Relaxed structures from a DFT study of O on N's site in Si3N4 (P31c)

They can include metastable forms and reference structures, such as a clean host or a free molecule. Learned potentials proposed many of the starting structures, and made any amorphous part.

A periodic cell (N47OSi36, charge +1), relaxed in r2SCAN:
84
Lattice="3.8763 -6.7139 5.6197 -7.7525 0 5.6197 -3.8763 -6.7139 -5.6197" pbc="T T T"
N -3.895 -6.722 -3.974
N -2.664 -8.861 -2.582
N -6.331 -6.684 -2.6
N -2.655 -4.586 -2.596
N -1.688 -11.131 -1.269
N -5.046 -9.338 -1.282
N -8.781 -6.395 -1.276
N -1.036 -6.413 -1.284
N -5.541 -4.411 -1.299
N -1.165 -2.625 -1.279
Si -3.575 -8.431 -1.166
N -3.876 -6.728 -1.164
Si -5.508 -6.155 -1.166
Si -2.567 -5.599 -1.165
Si -1.353 -9.961 -0.068
Si -6.193 -9.609 -0.007
Si -7.984 -7.267 0
Si -0.222 -7.243 0.004
Si -5.218 -3.278 0
Si -2.308 -2.899 -0.003
N -2.637 -8.862 0.232
N -6.339 -6.737 0.216
N -2.68 -4.584 0.212
O -1.162 -10.822 1.526
N -5.565 -9.034 1.522
N -8.802 -7.01 1.528
N -1.036 -7.019 1.529
N -5.045 -4.11 1.524
N -1.692 -2.327 1.53
Si 0.373 -11.777 1.636
Si -10.316 -7.854 1.645
Si -2.563 -7.834 1.64
Si -5.513 -7.3 1.638
N -3.882 -6.725 1.641
Si -3.57 -5.021 1.641
Si -1.649 -0.602 1.64
N -3.872 -11.202 2.461
N -7.763 -4.485 2.493
N -0.005 -4.483 2.501
Si -4.107 -12.893 2.803
Si -2.347 -10.545 2.849
Si -5.234 -10.161 2.791
Si -7.974 -6.172 2.806
Si -0.229 -6.169 2.812
Si -6.187 -3.835 2.805
Si 1.565 -3.838 2.803
Si -1.359 -3.453 2.81
Si -9.098 -3.437 2.809
N -6.505 -11.322 3.016
N -2.647 -8.862 3.021
N -6.337 -6.705 3.025
N 1.416 -6.699 3.022
N -2.636 -4.61 3.023
N -6.551 -2.148 3.025
N -5.029 -9.354 4.331
N -1.036 -6.419 4.34
N -5.569 -4.408 4.337
Si -6.446 -12.316 4.434
N -3.879 -6.727 4.447
Si 2.242 -6.161 4.447
Si -5.508 -6.141 4.445
Si -2.565 -5.599 4.449
Si -3.559 -8.422 4.452
Si -7.44 -1.715 4.451
N 0.001 -8.956 5.3
N -7.754 -8.949 5.34
N -3.888 -2.239 5.308
Si -6.169 -9.598 5.615
Si -0.228 -7.27 5.616
Si -5.233 -3.283 5.617
N -6.595 -11.283 5.82
N -2.63 -8.843 5.832
N -6.329 -6.743 5.832
N 1.416 -6.733 5.841
N -2.676 -4.583 5.83
N -6.515 -2.125 5.841
N -5.563 -9.034 7.147
N -1.033 -7.032 7.15
N -5.041 -4.105 7.152
Si -2.564 -7.85 7.259
Si -5.506 -7.296 7.259
N -3.877 -6.723 7.261
Si -3.568 -5.022 7.251
N -3.879 -6.726 10.074

A periodic cell (N47OSi36, charge -1), relaxed in r2SCAN:
84
Lattice="3.8763 -6.7139 5.6197 -7.7525 0 5.6197 -3.8763 -6.7139 -5.6197" pbc="T T T"
Si -3.322 -5.244 -4.091
N -3.785 -6.88 -3.949
N -2.637 -8.884 -2.564
N -6.313 -6.672 -2.638
N -2.622 -4.633 -2.635
N -5.592 -4.336 -1.358
N -5.038 -9.329 -1.288
N -8.765 -6.468 -1.341
N -1.042 -6.458 -1.273
N -1.166 -2.619 -1.275
N -1.802 -11.087 -1.197
Si -3.566 -8.394 -1.181
N -3.902 -6.689 -1.193
Si -5.517 -6.068 -1.226
Si -2.57 -5.604 -1.177
N -0.06 -9.065 -0.088
Si -6.172 -9.6 -0.003
Si -7.961 -7.272 -0.038
Si -0.269 -7.345 0.043
Si -5.274 -3.253 -0.047
Si -2.327 -2.872 -0.008
N -2.671 -8.736 0.214
N -6.335 -6.7 0.176
N -2.681 -4.566 0.193
Si -1.476 -10.081 0.324
O -0.889 -11.533 0.988
N -5.59 -8.998 1.528
N -8.756 -7.06 1.52
N -5.061 -4.061 1.505
N -1.717 -2.326 1.532
Si -10.249 -7.955 1.65
Si -5.525 -7.259 1.615
N -1.061 -6.998 1.562
N -3.918 -6.651 1.634
Si -3.586 -4.974 1.624
Si -1.592 -0.59 1.628
Si -2.613 -7.783 1.652
N -3.916 -11.154 2.507
N -7.758 -4.494 2.519
N -0.019 -4.471 2.483
Si -2.343 -10.341 2.686
Si -4.074 -12.853 2.77
Si -5.251 -10.113 2.825
Si -7.98 -6.188 2.819
Si -0.223 -6.15 2.817
Si -6.191 -3.82 2.804
Si -9.098 -3.444 2.814
Si -1.364 -3.442 2.804
Si 1.558 -3.849 2.871
N -6.524 -11.293 3.035
N -6.341 -6.697 3.023
N 1.432 -6.66 3.039
N -2.658 -4.585 3.025
N -6.556 -2.135 3.026
N -2.821 -8.718 3.068
N -1.037 -6.385 4.349
N -5.579 -4.404 4.335
Si -6.381 -12.318 4.421
N -5.121 -9.273 4.357
Si -3.65 -8.364 4.494
N -3.919 -6.664 4.505
Si -5.55 -6.133 4.464
Si 2.254 -6.082 4.502
Si -2.58 -5.578 4.452
Si -7.44 -1.695 4.458
N -0.03 -8.952 5.282
N -3.871 -2.251 5.3
Si -0.224 -7.269 5.606
Si -5.214 -3.301 5.619
Si -6.19 -9.644 5.672
N -6.245 -11.364 5.841
N -2.671 -8.81 5.839
N -6.368 -6.774 5.839
N 1.431 -6.811 5.818
N -2.672 -4.569 5.844
N -6.494 -2.163 5.82
N -1.032 -7.011 7.133
N -5.534 -9.024 7.175
N -5.046 -4.098 7.175
Si -2.564 -7.828 7.265
Si -5.516 -7.289 7.279
N -3.881 -6.705 7.28
Si -3.569 -5.005 7.27
N -3.858 -6.695 10.093

A periodic cell (N47OSi36, charge -3), relaxed in r2SCAN:
84
Lattice="3.8763 -6.7139 5.6197 -7.7525 0 5.6197 -3.8763 -6.7139 -5.6197" pbc="T T T"
N -3.786 -6.813 -4.123
N -2.677 -4.563 -2.673
N -2.648 -8.841 -2.619
N -6.512 -7.022 -2.484
Si -5.529 -6.047 -1.351
N -4.99 -9.354 -1.283
N -8.822 -6.502 -1.316
N -1.045 -6.409 -1.306
N -1.177 -2.599 -1.297
N -1.75 -11.093 -1.214
Si -3.526 -8.381 -1.187
N -3.899 -6.689 -1.24
Si -2.599 -5.56 -1.249
N -5.715 -4.306 -1.216
Si -7.928 -7.271 -0.05
Si -6.146 -9.597 -0.018
Si -0.269 -7.319 -0.004
Si -5.283 -3.238 0
Si -2.312 -2.851 0.002
N -2.578 -8.724 0.167
N -6.305 -6.705 0.158
N -2.679 -4.553 0.174
Si -1.298 -10.14 0.326
Si 0.186 -11.743 1.468
N -5.545 -9.014 1.513
N -8.719 -7.075 1.507
N -1.039 -6.992 1.541
N -5.037 -4.041 1.545
N -1.676 -2.285 1.514
Si -10.264 -7.876 1.591
Si -2.58 -7.825 1.621
Si -5.505 -7.26 1.582
N -3.885 -6.667 1.619
Si -3.569 -4.98 1.604
Si -1.607 -0.459 1.703
O -1.31 -12.024 2.42
N -3.888 -11.241 2.501
N -7.758 -4.473 2.507
N 0.008 -4.459 2.477
Si -2.254 -10.532 2.653
Si -4.117 -12.943 2.81
Si -5.188 -10.153 2.8
Si -7.976 -6.173 2.784
Si -0.22 -6.138 2.799
Si -6.192 -3.806 2.81
Si -9.131 -3.44 2.781
Si -1.34 -3.407 2.78
Si 1.58 -3.808 2.864
N -6.499 -11.299 3.016
N -2.766 -8.801 3.009
N -6.325 -6.682 2.997
N 1.421 -6.673 3.029
N -2.627 -4.579 2.999
N -6.564 -2.12 3.01
N -5.065 -9.283 4.315
N -1.03 -6.38 4.334
N -5.564 -4.399 4.333
Si -6.392 -12.294 4.449
Si -3.591 -8.39 4.43
Si -5.527 -6.134 4.437
Si -2.568 -5.571 4.429
Si -7.447 -1.68 4.444
N -3.894 -6.678 4.458
Si 2.249 -6.09 4.479
N -0.025 -8.928 5.314
N -3.85 -2.26 5.299
N -7.742 -9.008 5.422
Si -6.148 -9.647 5.625
Si -0.226 -7.24 5.621
Si -5.203 -3.285 5.612
N -6.237 -11.342 5.834
N -2.668 -8.777 5.833
N -6.363 -6.727 5.819
N 1.411 -6.718 5.849
N -2.668 -4.569 5.824
N -6.484 -2.156 5.791
N -5.52 -9.002 7.139
N -1.083 -6.994 7.116
Si -2.596 -7.81 7.248
N -5.03 -4.08 7.168
Si -5.527 -7.275 7.25
N -3.901 -6.683 7.253
Si -3.556 -4.992 7.263
N -3.873 -6.685 10.038

A periodic cell (N47OSi36, charge -2, atomic moments summing to 0.5 μB), relaxed in r2SCAN:
84
Lattice="3.8763 -6.7139 5.6197 -7.7525 0 5.6197 -3.8763 -6.7139 -5.6197" pbc="T T T"
N -3.803 -6.804 -4.099
N -2.662 -4.563 -2.658
N -2.652 -8.844 -2.617
N -6.475 -6.965 -2.495
N -5.003 -9.346 -1.286
N -8.808 -6.449 -1.291
N -1.042 -6.389 -1.305
Si -5.538 -6.074 -1.279
N -1.176 -2.607 -1.297
N -1.722 -11.103 -1.241
Si -3.544 -8.381 -1.199
N -3.9 -6.684 -1.233
Si -2.591 -5.559 -1.231
N -5.722 -4.332 -1.193
Si -6.155 -9.597 -0.017
Si -7.938 -7.269 -0.035
Si -0.246 -7.277 -0.018
Si -5.275 -3.25 0.016
Si -2.315 -2.864 -0.003
Si -1.325 -10.039 0.19
N -2.602 -8.737 0.168
N -6.31 -6.72 0.184
N -2.68 -4.561 0.184
N -5.546 -9.023 1.518
N -8.736 -7.059 1.512
N -1.031 -7.001 1.528
N -1.681 -2.299 1.514
Si 0.208 -11.751 1.554
Si -10.272 -7.874 1.596
Si -2.571 -7.826 1.624
Si -5.504 -7.275 1.603
N -3.881 -6.684 1.626
Si -3.566 -4.991 1.615
N -5.03 -4.054 1.553
Si -1.614 -0.506 1.686
O -1.284 -11.914 2.358
N -3.873 -11.229 2.48
N -7.754 -4.47 2.492
N 0.008 -4.465 2.483
Si -2.258 -10.548 2.708
Si -4.109 -12.927 2.813
Si -5.194 -10.166 2.794
Si -7.974 -6.167 2.784
Si -0.222 -6.147 2.799
Si -6.187 -3.808 2.811
Si 1.581 -3.812 2.842
Si -9.121 -3.436 2.78
Si -1.341 -3.419 2.785
N -6.499 -11.308 3.014
N -2.717 -8.823 3.011
N -6.326 -6.686 3.007
N 1.419 -6.681 3.024
N -2.622 -4.591 3.004
N -6.56 -2.122 3.014
N -5.043 -9.317 4.319
N -1.028 -6.391 4.334
N -5.56 -4.401 4.331
Si -6.421 -12.298 4.447
Si -3.575 -8.406 4.435
N -3.884 -6.696 4.449
Si -5.514 -6.133 4.437
Si -2.563 -5.581 4.432
Si -7.448 -1.691 4.445
Si 2.242 -6.11 4.465
N -7.74 -8.957 5.327
N -0.024 -8.938 5.313
N -3.857 -2.252 5.297
Si -6.17 -9.62 5.608
Si -0.228 -7.25 5.621
Si -5.206 -3.285 5.608
N -6.394 -11.316 5.837
N -2.657 -8.786 5.838
N -6.348 -6.715 5.823
N 1.413 -6.727 5.845
N -2.668 -4.572 5.821
N -6.486 -2.15 5.796
N -5.545 -9.006 7.132
N -1.068 -6.999 7.129
Si -5.52 -7.276 7.248
N -5.028 -4.081 7.16
Si -2.586 -7.813 7.253
N -3.894 -6.689 7.253
Si -3.557 -4.997 7.257
N -3.88 -6.699 10.043

A periodic cell (N47OSi36, atomic moments summing to 0.6 μB), relaxed in r2SCAN:
84
Lattice="3.8763 -6.7139 5.6197 -7.7525 0 5.6197 -3.8763 -6.7139 -5.6197" pbc="T T T"
N -3.847 -6.764 -3.981
N -2.665 -8.876 -2.588
N -6.31 -6.67 -2.606
N -2.665 -4.604 -2.624
N -1.707 -11.13 -1.353
N -5.035 -9.352 -1.278
N -8.775 -6.456 -1.304
N -1.043 -6.425 -1.283
N -1.181 -2.62 -1.275
Si -3.562 -8.44 -1.162
N -3.88 -6.734 -1.163
Si -5.511 -6.132 -1.159
Si -2.578 -5.599 -1.179
N -5.626 -4.405 -1.179
Si -1.332 -10.018 -0.102
Si -6.18 -9.608 0.003
Si -7.971 -7.281 -0.011
Si -0.233 -7.282 0.002
Si -5.255 -3.261 0.045
Si -2.327 -2.891 0.003
N -2.617 -8.882 0.23
N -6.333 -6.755 0.216
N -2.687 -4.582 0.206
O -0.99 -11.104 1.117
Si 0.439 -11.822 1.542
N -5.573 -9.028 1.534
N -8.777 -7.04 1.529
N -1.04 -7.048 1.534
N -1.704 -2.315 1.534
Si -10.295 -7.878 1.645
Si -5.512 -7.296 1.644
N -3.884 -6.717 1.635
Si -3.575 -5.016 1.641
N -5.04 -4.081 1.567
Si -1.622 -0.58 1.635
Si -2.574 -7.857 1.655
N -3.904 -11.176 2.546
N -7.772 -4.482 2.507
N -0.027 -4.492 2.462
Si -4.083 -12.871 2.805
Si -5.246 -10.137 2.825
Si -7.977 -6.174 2.807
Si -0.237 -6.178 2.805
Si -6.202 -3.82 2.82
Si 1.543 -3.847 2.762
Si -9.119 -3.44 2.81
Si -1.365 -3.448 2.803
Si -2.361 -10.457 2.927
N -6.527 -11.302 3.029
N -6.336 -6.694 3.029
N 1.406 -6.708 3.025
N -2.643 -4.603 3.026
N -6.56 -2.132 3.038
N -2.748 -8.769 3.088
N -5.062 -9.292 4.344
N -1.036 -6.4 4.344
N -5.595 -4.398 4.344
Si -6.405 -12.323 4.421
Si 2.242 -6.14 4.441
Si -3.607 -8.367 4.5
N -3.903 -6.673 4.493
Si -5.531 -6.123 4.461
Si -2.568 -5.582 4.457
Si -7.453 -1.704 4.46
N -7.741 -8.979 5.319
N -0.024 -8.951 5.321
N -3.877 -2.252 5.299
Si -6.155 -9.62 5.626
Si -0.228 -7.26 5.619
Si -5.23 -3.28 5.604
N -6.367 -11.327 5.818
N -6.35 -6.739 5.841
N 1.423 -6.744 5.828
N -2.662 -4.577 5.845
N -6.512 -2.133 5.835
N -2.656 -8.809 5.866
N -5.047 -4.103 7.127
N -5.567 -9.027 7.155
N -1.029 -7.007 7.153
Si -2.564 -7.82 7.283
Si -5.517 -7.293 7.263
N -3.888 -6.707 7.283
Si -3.571 -5.008 7.259
N -3.873 -6.708 10.084

A periodic cell (N47OSi36, charge -5), relaxed in r2SCAN:
84
Lattice="3.8763 -6.7139 5.6197 -7.7525 0 5.6197 -3.8763 -6.7139 -5.6197" pbc="T T T"
N -3.946 -6.713 -4.015
N -2.736 -8.833 -2.694
N -2.723 -4.697 -2.63
N -6.392 -6.835 -2.533
N -1.765 -11.023 -1.412
N -5.026 -9.386 -1.29
N -1.07 -6.454 -1.306
N -8.777 -6.375 -1.287
Si -3.532 -8.464 -1.19
N -3.907 -6.776 -1.161
Si -5.517 -6.146 -1.194
Si -2.603 -5.64 -1.224
N -1.159 -2.89 -1.21
N -5.612 -4.419 -1.148
Si -1.246 -10.11 0.028
Si -6.184 -9.612 -0.014
Si -7.988 -7.268 -0.026
Si -0.171 -7.269 -0.011
Si -5.239 -3.286 0.043
Si -2.315 -2.988 0.01
N -2.602 -8.893 0.192
N -6.333 -6.768 0.211
N -2.728 -4.657 0.217
N -5.552 -9.051 1.514
Si -10.397 -7.798 1.516
N -8.794 -7.05 1.502
N -1.052 -6.999 1.501
N -1.752 -2.342 1.534
Si -0.204 -11.553 1.635
Si -2.521 -7.931 1.643
Si -5.505 -7.317 1.633
N -3.871 -6.773 1.64
Si -3.585 -5.079 1.641
N -5.035 -4.125 1.56
Si -1.651 -0.584 1.657
O -0.717 -9.697 2.065
N -0.035 -4.486 2.414
N -3.77 -11.192 2.484
N -7.757 -4.515 2.484
Si 1.533 -3.793 2.698
Si -4.072 -12.854 2.807
Si -1.994 -10.611 2.781
Si -5.119 -10.157 2.814
Si -7.996 -6.202 2.798
Si -0.185 -6.188 2.752
Si -6.193 -3.83 2.816
Si -9.203 -3.585 2.802
Si -1.37 -3.463 2.786
N -6.452 -11.286 3
N -2.765 -8.879 3.037
N -6.332 -6.706 3.001
N -2.648 -4.623 3.017
N -6.405 -2.14 2.989
N 1.421 -6.652 3.118
Si -7.698 -1.594 4.119
N -1.022 -6.41 4.312
N -5.563 -4.408 4.32
N -5.029 -9.333 4.362
Si -3.576 -8.416 4.446
Si -2.569 -5.613 4.44
Si -6.42 -12.216 4.512
N -3.89 -6.708 4.453
Si -5.556 -6.16 4.502
Si 2.249 -5.979 4.534
N -7.74 -8.947 5.226
N 0.002 -8.977 5.337
N -3.878 -2.241 5.269
Si -5.301 -3.216 5.548
Si -0.202 -7.271 5.589
Si -6.193 -9.583 5.652
N -6.569 -2.054 5.699
N -2.606 -8.798 5.828
N -6.371 -6.697 5.824
N -2.654 -4.579 5.814
N -6.468 -11.249 5.89
N 1.403 -6.716 5.855
N -0.982 -6.996 7.123
N -5.029 -4.044 7.087
N -5.579 -9.098 7.192
Si -2.491 -7.812 7.247
N -3.788 -6.683 7.246
Si -3.555 -4.992 7.252
Si -5.134 -7.609 7.94
N -3.879 -6.559 10.147

A periodic cell (N47OSi36, charge -4, atomic moments summing to 0.3 μB), relaxed in r2SCAN:
84
Lattice="3.8763 -6.7139 5.6197 -7.7525 0 5.6197 -3.8763 -6.7139 -5.6197" pbc="T T T"
N -3.779 -6.792 -4.132
Si -5.478 -7.142 -3.912
N -2.658 -8.839 -2.636
N -2.64 -4.599 -2.649
N -6.525 -7.045 -2.471
Si -5.528 -6.04 -1.363
N -1.733 -11.088 -1.284
N -4.981 -9.36 -1.28
N -8.834 -6.508 -1.31
N -1.036 -6.422 -1.298
N -1.172 -2.601 -1.293
Si -3.515 -8.381 -1.187
N -3.899 -6.691 -1.235
Si -2.586 -5.575 -1.234
N -5.706 -4.308 -1.211
Si -7.922 -7.269 -0.054
Si -6.138 -9.597 -0.015
Si -0.282 -7.356 -0.003
Si -5.281 -3.237 -0.007
Si -2.308 -2.847 0.007
N -2.567 -8.692 0.16
N -6.301 -6.704 0.16
N -2.671 -4.552 0.183
Si -1.329 -10.206 0.39
Si 0.157 -11.68 1.498
N -5.545 -9.015 1.518
N -8.711 -7.078 1.506
N -1.039 -6.99 1.543
N -5.033 -4.032 1.546
N -1.671 -2.275 1.516
Si -10.27 -7.858 1.584
Si -2.58 -7.823 1.619
Si -5.502 -7.258 1.583
N -3.887 -6.656 1.625
Si -3.568 -4.974 1.608
O -1.326 -12.077 2.441
N -3.876 -11.241 2.538
N -7.753 -4.474 2.509
N 0.002 -4.461 2.456
Si -2.2 -10.517 2.604
Si -4.115 -12.937 2.822
Si -5.174 -10.157 2.813
Si -7.981 -6.174 2.79
Si -0.216 -6.141 2.795
Si -6.192 -3.804 2.805
Si 1.579 -3.805 2.832
Si -9.135 -3.45 2.789
Si -1.335 -3.402 2.777
N -6.498 -11.3 3.015
N -2.802 -8.798 2.998
N -6.326 -6.68 2.998
N 1.414 -6.688 3.029
N -2.629 -4.571 3.005
N -6.566 -2.118 3.006
N -5.078 -9.278 4.327
N -1.029 -6.377 4.333
N -5.566 -4.398 4.327
Si -3.602 -8.393 4.426
Si -5.533 -6.137 4.442
Si -2.568 -5.571 4.428
Si -7.449 -1.673 4.44
Si -6.402 -12.291 4.458
N -3.896 -6.674 4.462
Si 2.249 -6.065 4.478
N -0.022 -8.924 5.32
N -3.842 -2.259 5.292
N -7.764 -9.031 5.408
Si -6.176 -9.651 5.633
Si -0.222 -7.236 5.622
Si -5.199 -3.277 5.598
N -6.244 -11.342 5.838
N -2.666 -8.772 5.826
N -6.368 -6.743 5.818
N 1.411 -6.716 5.843
N -2.662 -4.57 5.825
N -6.477 -2.146 5.782
N -5.521 -9.01 7.145
N -1.082 -6.988 7.119
N -5.029 -4.078 7.14
Si -2.594 -7.807 7.244
Si -5.532 -7.285 7.252
N -3.904 -6.683 7.25
Si -3.557 -4.991 7.263
N -3.878 -6.685 10.03

A periodic cell (N47OSi36, charge +1), relaxed in r2SCAN:
84
Lattice="3.8763 -6.7139 5.6197 -7.7525 0 5.6197 -3.8763 -6.7139 -5.6197" pbc="T T T"
N -3.879 -6.715 -3.958
N -2.641 -8.849 -2.576
N -6.327 -6.691 -2.586
N -2.636 -4.596 -2.591
N -1.719 -11.113 -1.269
N -5.008 -9.362 -1.259
N -8.784 -6.404 -1.271
N -1.03 -6.406 -1.281
N -5.554 -4.405 -1.277
N -1.16 -2.618 -1.275
Si -3.586 -8.406 -1.22
Si -5.51 -6.138 -1.158
Si -2.553 -5.58 -1.166
N -3.864 -6.724 -1.138
Si -1.283 -10.033 -0.014
Si -6.183 -9.611 0.01
Si -7.974 -7.265 -0.001
Si -0.199 -7.234 -0.014
Si -5.224 -3.275 0.003
Si -2.302 -2.888 0.003
O -2.614 -8.827 0.207
N -6.327 -6.743 0.223
N -2.666 -4.577 0.222
N -1.174 -10.795 1.531
N -5.541 -9.032 1.528
N -8.778 -7.014 1.531
N -1.028 -7.033 1.516
N -5.039 -4.101 1.532
N -1.688 -2.316 1.542
Si -10.305 -7.829 1.64
Si -5.511 -7.299 1.648
N -3.87 -6.723 1.631
Si -3.565 -5.005 1.642
Si -1.635 -0.583 1.646
Si 0.308 -11.727 1.65
Si -2.55 -7.801 1.699
N -3.882 -11.198 2.499
N -7.755 -4.472 2.497
N 0 -4.481 2.485
Si -4.102 -12.887 2.814
Si -2.314 -10.56 2.821
Si -5.232 -10.162 2.812
Si -7.971 -6.157 2.804
Si -0.22 -6.167 2.811
Si -6.182 -3.821 2.811
Si 1.571 -3.834 2.797
Si -1.352 -3.455 2.805
Si -9.105 -3.436 2.811
N -6.515 -11.312 3.03
N -2.687 -8.868 3.01
N -6.329 -6.691 3.03
N 1.421 -6.69 3.027
N -2.63 -4.608 3.03
N -6.547 -2.136 3.03
N -5.047 -9.333 4.341
N -1.03 -6.421 4.335
N -5.563 -4.397 4.341
N -3.875 -6.718 4.447
Si -5.5 -6.127 4.449
Si -6.442 -12.307 4.451
Si -3.574 -8.42 4.458
Si 2.238 -6.149 4.459
Si -2.558 -5.597 4.457
Si -7.439 -1.702 4.456
N 0.002 -8.957 5.308
N -7.771 -8.928 5.296
N -3.87 -2.239 5.307
Si -6.188 -9.593 5.619
Si -0.226 -7.272 5.623
Si -5.224 -3.274 5.619
N -6.591 -11.274 5.826
N -2.63 -8.831 5.831
N -6.321 -6.729 5.838
N 1.416 -6.739 5.843
N -2.663 -4.582 5.84
N -6.505 -2.115 5.845
N -5.579 -9.026 7.152
N -1.029 -7.024 7.154
N -5.032 -4.097 7.152
Si -2.56 -7.84 7.262
Si -5.502 -7.293 7.265
N -3.876 -6.718 7.265
Si -3.561 -5.018 7.261
N -3.882 -6.713 10.081

A periodic cell (N47OSi36, charge -1), relaxed in r2SCAN:
84
Lattice="3.8763 -6.7139 5.6197 -7.7525 0 5.6197 -3.8763 -6.7139 -5.6197" pbc="T T T"
N -3.855 -6.71 -3.953
N -2.644 -8.849 -2.608
N -6.31 -6.695 -2.58
N -2.647 -4.601 -2.589
N -1.668 -11.129 -1.297
N -5.028 -9.332 -1.288
N -8.764 -6.396 -1.26
N -1.04 -6.411 -1.253
N -5.551 -4.387 -1.291
N -1.163 -2.616 -1.285
Si -3.564 -8.435 -1.2
Si -5.497 -6.129 -1.155
Si -2.568 -5.592 -1.153
N -3.865 -6.734 -1.149
Si -1.369 -10.003 -0.023
Si -6.184 -9.681 -0.034
Si -7.958 -7.277 0.004
Si -0.249 -7.271 0.044
Si -5.236 -3.242 -0.017
Si -2.308 -2.865 -0.004
O -2.651 -8.96 0.064
N -6.33 -6.725 0.222
N -2.696 -4.548 0.202
N -1.178 -10.782 1.527
N -5.571 -9.051 1.508
N -8.772 -7.027 1.534
N -5.083 -4.054 1.511
N -1.655 -2.304 1.517
Si 0.295 -11.72 1.644
Si -10.298 -7.839 1.631
Si -5.492 -7.307 1.633
N -0.952 -7.045 1.594
N -3.91 -6.645 1.63
Si -3.613 -4.939 1.632
Si -1.596 -0.586 1.663
Si -2.47 -7.283 2.408
N -3.872 -11.197 2.5
N -7.774 -4.487 2.504
N 0.004 -4.456 2.471
Si -4.079 -12.88 2.83
Si -2.322 -10.495 2.805
Si -5.237 -10.169 2.789
Si -7.98 -6.18 2.823
Si -6.203 -3.825 2.805
Si 1.585 -3.83 2.787
Si -9.119 -3.445 2.809
Si -1.366 -3.435 2.802
Si -0.15 -6.136 2.857
N -6.503 -11.344 2.99
N -6.348 -6.72 3.028
N 1.48 -6.686 3.031
N -2.722 -4.448 3.019
N -6.551 -2.142 3.034
N -2.742 -8.854 3.088
Si -2.521 -5.778 4.213
N -5.601 -4.411 4.334
Si -6.429 -12.307 4.435
N -5.091 -9.39 4.355
Si -3.649 -8.46 4.523
N -0.807 -6.217 4.475
Si -5.547 -6.146 4.467
Si 2.279 -6.141 4.459
Si -7.435 -1.709 4.456
N -3.976 -6.772 4.562
N -7.796 -8.95 5.303
N -0.003 -8.912 5.314
N -3.869 -2.247 5.298
Si -6.232 -9.615 5.623
Si -5.213 -3.29 5.603
Si -0.161 -7.212 5.669
N -2.689 -4.649 5.739
N -6.579 -11.299 5.829
N -6.496 -2.122 5.832
N -2.653 -8.836 5.863
N -6.366 -6.74 5.857
N 1.495 -6.747 5.863
N -5.591 -9.038 7.147
N -5.022 -4.11 7.133
N -1 -7.046 7.193
Si -3.537 -5.043 7.186
Si -2.546 -7.839 7.274
Si -5.498 -7.298 7.254
N -3.867 -6.738 7.28
N -3.85 -6.724 10.088

A periodic cell (N47OSi36, atomic moments summing to 0.5 μB), relaxed in r2SCAN:
84
Lattice="3.8763 -6.7139 5.6197 -7.7525 0 5.6197 -3.8763 -6.7139 -5.6197" pbc="T T T"
N -3.871 -6.713 -3.962
N -2.647 -8.845 -2.601
N -6.32 -6.693 -2.586
N -2.645 -4.604 -2.588
N -1.675 -11.122 -1.288
N -5.026 -9.339 -1.279
N -8.772 -6.401 -1.268
N -1.033 -6.408 -1.261
N -5.556 -4.398 -1.284
N -1.164 -2.617 -1.281
Si -3.562 -8.429 -1.194
Si -5.501 -6.137 -1.16
Si -2.565 -5.595 -1.157
N -3.867 -6.734 -1.147
Si -1.359 -10 -0.015
Si -6.181 -9.635 -0.013
Si -7.968 -7.269 0.001
Si -0.228 -7.264 0.015
Si -5.234 -3.258 -0.009
Si -2.308 -2.877 -0.005
O -2.642 -8.935 0.089
N -6.332 -6.732 0.219
N -2.684 -4.561 0.21
N -1.177 -10.787 1.529
N -5.567 -9.04 1.522
N -8.776 -7.019 1.533
N -5.06 -4.06 1.527
N -1.68 -2.311 1.527
Si 0.297 -11.723 1.645
Si -10.304 -7.832 1.635
Si -5.507 -7.304 1.635
N -0.962 -7.022 1.565
N -3.909 -6.665 1.621
Si -3.599 -4.96 1.631
Si -1.619 -0.583 1.652
Si -2.486 -7.403 2.25
N -3.878 -11.192 2.501
N -7.764 -4.48 2.506
N 0.011 -4.457 2.489
Si -4.089 -12.878 2.821
Si -2.316 -10.524 2.808
Si -5.235 -10.161 2.803
Si -7.977 -6.17 2.817
Si -0.157 -6.135 2.832
Si -6.195 -3.82 2.812
Si 1.59 -3.821 2.798
Si -9.116 -3.446 2.812
Si -1.354 -3.437 2.804
N -6.506 -11.328 3.012
N -6.338 -6.708 3.029
N 1.463 -6.687 3.033
N -2.664 -4.546 3.019
N -6.547 -2.137 3.039
N -2.716 -8.867 3.082
N -5.575 -4.406 4.338
Si -6.432 -12.307 4.447
N -5.077 -9.361 4.356
N -0.937 -6.341 4.388
Si -2.547 -5.652 4.374
Si -3.62 -8.455 4.516
N -3.91 -6.746 4.492
Si -5.523 -6.139 4.455
Si 2.271 -6.138 4.46
Si -7.439 -1.706 4.459
N -7.786 -8.947 5.31
N -0.005 -8.933 5.308
N -3.871 -2.242 5.301
Si -6.218 -9.612 5.629
Si -0.192 -7.244 5.646
Si -5.221 -3.278 5.612
N -6.571 -11.296 5.835
N -6.338 -6.742 5.843
N 1.453 -6.736 5.848
N -2.675 -4.611 5.794
N -6.504 -2.12 5.839
N -2.647 -8.838 5.864
N -5.022 -4.099 7.143
N -5.584 -9.034 7.153
N -1.014 -7.032 7.172
Si -3.55 -5.028 7.232
Si -2.55 -7.838 7.278
Si -5.498 -7.299 7.26
N -3.87 -6.727 7.267
N -3.861 -6.72 10.084
